Relaxed structures: Zr3In2Al

One point defect at a time was put into Zr3In2Al: Al-on-Zr antisite (next to 8 In and 4 Zr); H interstitial. The perfect cell has 24 atoms. Its lattice was held, and the atoms relaxed.

A neutral Al-on-Zr antisite (next to 8 In and 4 Zr) in Zr3In2Al (P4/mmm), 24-atom cell, relaxed in r2SCAN:
{"group": "I4/mmm", "cell": {"a": 6.226, "c": 26.063}, "sites": [["Al", "2a", 0, 0, 0], ["Al", "8f", 0.25, 0.25, 0.25], ["In", "16m", 0.2487, 0.2487, 0.0859], ["Zr", "2b", 0, 0, 0.5], ["Zr", "4c", 0, 0.5, 0], ["Zr", "4e", 0, 0, 0.1747], ["Zr", "4e", 0, 0, 0.3253], ["Zr", "8g", 0, 0.5, 0.1722]]}

A neutral Al-on-Zr antisite (next to 8 In and 4 Zr) in Zr3In2Al (P4/mmm), 24-atom cell, relaxed in PBEsol:
{"group": "I4/mmm", "cell": {"a": 6.17, "c": 25.768}, "sites": [["Al", "2a", 0, 0, 0], ["Al", "8f", 0.25, 0.25, 0.25], ["In", "16m", 0.2488, 0.2488, 0.0859], ["Zr", "2b", 0, 0, 0.5], ["Zr", "4c", 0, 0.5, 0], ["Zr", "4e", 0, 0, 0.1744], ["Zr", "4e", 0, 0, 0.3256], ["Zr", "8g", 0, 0.5, 0.1721]]}

A neutral Al-on-Zr antisite (next to 8 In and 4 Zr) in Zr3In2Al (P4/mmm), 24-atom cell, relaxed in r2SCAN+SOC:
{"group": "I4/mmm", "cell": {"a": 6.223, "c": 26.068}, "sites": [["Al", "2a", 0, 0, 0], ["Al", "8f", 0.25, 0.25, 0.25], ["In", "16m", 0.2487, 0.2487, 0.0859], ["Zr", "2b", 0, 0, 0.5], ["Zr", "4c", 0, 0.5, 0], ["Zr", "4e", 0, 0, 0.1746], ["Zr", "4e", 0, 0, 0.3253], ["Zr", "8g", 0, 0.5, 0.1722]]}

A neutral H interstitial in Zr3In2Al (P4/mmm), 24-atom cell, relaxed in r2SCAN:
{"group": "I4mm", "cell": {"a": 6.226, "c": 26.063}, "sites": [["Al", "2a", 0, 0, 0.5007], ["Al", "2a", 0, 0, 0.9962], ["Al", "4b", 0, 0.5, 0.4963], ["H", "2a", 0, 0, 0.4303], ["In", "2a", 0, 0, 0.1599], ["In", "2a", 0, 0, 0.3297], ["In", "2a", 0, 0, 0.6597], ["In", "2a", 0, 0, 0.8322], ["In", "4b", 0, 0.5, 0.1598], ["In", "4b", 0, 0.5, 0.3321], ["Zr", "8c", 0.2491, 0.2491, 0.0725], ["Zr", "8c", 0.2494, 0.2494, 0.7454], ["Zr", "8c", 0.2498, 0.2498, 0.9198]]}

A neutral H interstitial in Zr3In2Al (P4/mmm), 24-atom cell, relaxed in PBEsol:
{"group": "I4mm", "cell": {"a": 6.17, "c": 25.768}, "sites": [["Al", "2a", 0, 0, 0.5006], ["Al", "2a", 0, 0, 0.9964], ["Al", "4b", 0, 0.5, 0.4964], ["H", "2a", 0, 0, 0.4283], ["In", "2a", 0, 0, 0.1601], ["In", "2a", 0, 0, 0.3296], ["In", "2a", 0, 0, 0.6598], ["In", "2a", 0, 0, 0.8321], ["In", "4b", 0, 0.5, 0.16], ["In", "4b", 0, 0.5, 0.332], ["Zr", "8c", 0.2491, 0.2491, 0.073], ["Zr", "8c", 0.2494, 0.2494, 0.7455], ["Zr", "8c", 0.2495, 0.2495, 0.9196]]}

A neutral H interstitial in Zr3In2Al (P4/mmm), 24-atom cell, relaxed in r2SCAN+SOC:
{"group": "I4mm", "cell": {"a": 6.223, "c": 26.068}, "sites": [["Al", "2a", 0, 0, 0.5007], ["Al", "2a", 0, 0, 0.9962], ["Al", "4b", 0, 0.5, 0.4963], ["H", "2a", 0, 0, 0.4303], ["In", "2a", 0, 0, 0.1599], ["In", "2a", 0, 0, 0.3297], ["In", "2a", 0, 0, 0.6597], ["In", "2a", 0, 0, 0.8322], ["In", "4b", 0, 0.5, 0.1598], ["In", "4b", 0, 0.5, 0.3321], ["Zr", "8c", 0.2491, 0.2491, 0.0725], ["Zr", "8c", 0.2494, 0.2494, 0.7454], ["Zr", "8c", 0.2498, 0.2498, 0.9198]]}
